Relaxed structures: MoWSe4

In MoWSe4, one Se atom in 16 (next to 3 W) was replaced by S or As. All runs used one cell of 24 atoms, in which the atoms and the lattice relaxed.

S substituting for Se (next to 3 W) in MoWSe4 (P-6m2), 1 in 16, relaxed in PBE+D3(BJ):
{"group": "P3m1", "cell": {"a": 6.539, "c": 12.737}, "sites": [["Mo", "1a", 0, 0, 0.75], ["Mo", "3d", 0.5001, 0.0002, 0.7496], ["S", "1a", 0, 0, 0.3712], ["Se", "1a", 0, 0, 0.1167], ["Se", "1b", "1/3", "2/3", 0.6182], ["Se", "1b", "1/3", "2/3", 0.8812], ["Se", "3d", 0.3325, 0.1663, 0.618], ["Se", "3d", 0.3337, 0.1668, 0.8813], ["Se", "3d", 0.5001, 0.0002, 0.3839], ["Se", "3d", 0.5003, 0.0005, 0.1194], ["W", "1b", "1/3", "2/3", 0.2515], ["W", "3d", 0.3299, 0.1649, 0.2515]]}
